Relaxed structures: CoPtCu

In CoPtCu, every Co atom was replaced by Ag or Ir. Each began in the structure of CoPtCu, and the atoms and the lattice relaxed within its symmetry.

CoPtCu (P4/nmm), spin-polarized, relaxed in PBEsol (our DFT code):
{"group": "P4/nmm", "origin": 2, "cell": {"a": 2.671, "c": 10.421}, "sites": [["Co", "2c", 0.25, 0.25, 0.9267], ["Cu", "2c", 0.25, 0.25, 0.5779], ["Pt", "2c", 0.25, 0.25, 0.2459]]}

CoPtCu (P4/nmm), spin-polarized, relaxed in optB88-vdW (VASP):
{"group": "P4/nmm", "origin": 2, "cell": {"a": 2.71, "c": 10.577}, "sites": [["Co", "2c", 0.25, 0.25, 0.928], ["Cu", "2c", 0.25, 0.25, 0.5783], ["Pt", "2c", 0.25, 0.25, 0.2447]]}

CoPtCu (P4/nmm), spin-polarized, relaxed in r2SCAN-L (VASP):
{"group": "P4/nmm", "origin": 2, "cell": {"a": 2.719, "c": 10.445}, "sites": [["Co", "2c", 0.25, 0.25, 0.9285], ["Cu", "2c", 0.25, 0.25, 0.5778], ["Pt", "2c", 0.25, 0.25, 0.2452]]}

CoPtCu (P4/nmm), spin-polarized, relaxed in HSE06 (our DFT code):
{"group": "P4/nmm", "origin": 2, "cell": {"a": 2.728, "c": 10.606}, "sites": [["Co", "2c", 0.25, 0.25, 0.9183], ["Cu", "2c", 0.25, 0.25, 0.5772], ["Pt", "2c", 0.25, 0.25, 0.2491]]}

CoPtCu (P4/nmm), spin-polarized, relaxed in LDA (SIESTA):
{"group": "P4/nmm", "origin": 2, "cell": {"a": 2.646, "c": 10.295}, "sites": [["Co", "2c", 0.25, 0.25, 0.9275], ["Cu", "2c", 0.25, 0.25, 0.5768], ["Pt", "2c", 0.25, 0.25, 0.2462]]}

AgPtCu (P4/nmm), relaxed in PBEsol (our DFT code):
{"group": "P4/nmm", "origin": 2, "cell": {"a": 2.818, "c": 10.78}, "sites": [["Ag", "2c", 0.25, 0.25, 0.9047], ["Cu", "2c", 0.25, 0.25, 0.5666], ["Pt", "2c", 0.25, 0.25, 0.2813]]}

AgPtCu (P4/nmm), relaxed in optB88-vdW (VASP):
{"group": "P4/nmm", "origin": 2, "cell": {"a": 2.872, "c": 10.922}, "sites": [["Ag", "2c", 0.25, 0.25, 0.9045], ["Cu", "2c", 0.25, 0.25, 0.5666], ["Pt", "2c", 0.25, 0.25, 0.2818]]}

AgPtCu (P4/nmm), relaxed in r2SCAN-L (VASP):
{"group": "P4/nmm", "origin": 2, "cell": {"a": 2.876, "c": 10.867}, "sites": [["Ag", "2c", 0.25, 0.25, 0.9035], ["Cu", "2c", 0.25, 0.25, 0.5657], ["Pt", "2c", 0.25, 0.25, 0.2837]]}

AgPtCu (P4/nmm), relaxed in HSE06 (our DFT code):
{"group": "P4/nmm", "origin": 2, "cell": {"a": 2.859, "c": 10.857}, "sites": [["Ag", "2c", 0.25, 0.25, 0.9029], ["Cu", "2c", 0.25, 0.25, 0.5672], ["Pt", "2c", 0.25, 0.25, 0.2824]]}

AgPtCu (P4/nmm), relaxed in LDA (SIESTA):
{"group": "P4/nmm", "origin": 2, "cell": {"a": 2.791, "c": 10.688}, "sites": [["Ag", "2c", 0.25, 0.25, 0.9046], ["Cu", "2c", 0.25, 0.25, 0.5659], ["Pt", "2c", 0.25, 0.25, 0.2816]]}

IrPtCu (P4/nmm), relaxed in PBEsol (our DFT code):
{"group": "P4/nmm", "origin": 2, "cell": {"a": 2.724, "c": 10.918}, "sites": [["Cu", "2c", 0.25, 0.25, 0.5715], ["Ir", "2c", 0.25, 0.25, 0.9171], ["Pt", "2c", 0.25, 0.25, 0.264]]}

IrPtCu (P4/nmm), relaxed in optB88-vdW (VASP):
{"group": "P4/nmm", "origin": 2, "cell": {"a": 2.765, "c": 11.104}, "sites": [["Cu", "2c", 0.25, 0.25, 0.5718], ["Ir", "2c", 0.25, 0.25, 0.9173], ["Pt", "2c", 0.25, 0.25, 0.2637]]}

IrPtCu (P4/nmm), relaxed in r2SCAN-L (VASP):
{"group": "P4/nmm", "origin": 2, "cell": {"a": 2.758, "c": 11.072}, "sites": [["Cu", "2c", 0.25, 0.25, 0.5714], ["Ir", "2c", 0.25, 0.25, 0.9173], ["Pt", "2c", 0.25, 0.25, 0.2643]]}

IrPtCu (P4/nmm), relaxed in HSE06 (our DFT code):
{"group": "P4/nmm", "origin": 2, "cell": {"a": 2.727, "c": 11.049}, "sites": [["Cu", "2c", 0.25, 0.25, 0.5742], ["Ir", "2c", 0.25, 0.25, 0.9189], ["Pt", "2c", 0.25, 0.25, 0.2605]]}

IrPtCu (P4/nmm), relaxed in LDA (SIESTA):
{"group": "P4/nmm", "origin": 2, "cell": {"a": 2.709, "c": 10.776}, "sites": [["Cu", "2c", 0.25, 0.25, 0.5698], ["Ir", "2c", 0.25, 0.25, 0.9163], ["Pt", "2c", 0.25, 0.25, 0.2657]]}

AgPtCu (P4/nmm), held on the lattice of CoPtCu, relaxed in r2SCAN (our DFT code):
{"group": "P4/nmm", "origin": 2, "cell": {"a": 2.694, "c": 10.463}, "sites": [["Ag", "2c", 0.25, 0.25, 0.9072], ["Cu", "2c", 0.25, 0.25, 0.565], ["Pt", "2c", 0.25, 0.25, 0.2796]]}

AgPtCu (P4/nmm), held on the lattice of CoPtCu, relaxed in PBEsol (our DFT code):
{"group": "P4/nmm", "origin": 2, "cell": {"a": 2.671, "c": 10.421}, "sites": [["Ag", "2c", 0.25, 0.25, 0.9077], ["Cu", "2c", 0.25, 0.25, 0.5656], ["Pt", "2c", 0.25, 0.25, 0.2782]]}

AgPtCu (P4/nmm), held on the lattice of CoPtCu, relaxed in optB88-vdW (VASP):
{"group": "P4/nmm", "origin": 2, "cell": {"a": 2.71, "c": 10.577}, "sites": [["Ag", "2c", 0.25, 0.25, 0.9078], ["Cu", "2c", 0.25, 0.25, 0.5656], ["Pt", "2c", 0.25, 0.25, 0.2783]]}

AgPtCu (P4/nmm), held on the lattice of CoPtCu, relaxed in r2SCAN-L (VASP):
{"group": "P4/nmm", "origin": 2, "cell": {"a": 2.72, "c": 10.441}, "sites": [["Ag", "2c", 0.25, 0.25, 0.9074], ["Cu", "2c", 0.25, 0.25, 0.565], ["Pt", "2c", 0.25, 0.25, 0.2793]]}

AgPtCu (P4/nmm), held on the lattice of CoPtCu, relaxed in HSE06 (our DFT code):
{"group": "P4/nmm", "origin": 2, "cell": {"a": 2.728, "c": 10.6}, "sites": [["Ag", "2c", 0.25, 0.25, 0.9064], ["Cu", "2c", 0.25, 0.25, 0.5663], ["Pt", "2c", 0.25, 0.25, 0.2791]]}

AgPtCu (P4/nmm), held on the lattice of CoPtCu, relaxed in LDA (SIESTA):
{"group": "P4/nmm", "origin": 2, "cell": {"a": 2.646, "c": 10.294}, "sites": [["Ag", "2c", 0.25, 0.25, 0.9074], ["Cu", "2c", 0.25, 0.25, 0.5651], ["Pt", "2c", 0.25, 0.25, 0.2786]]}
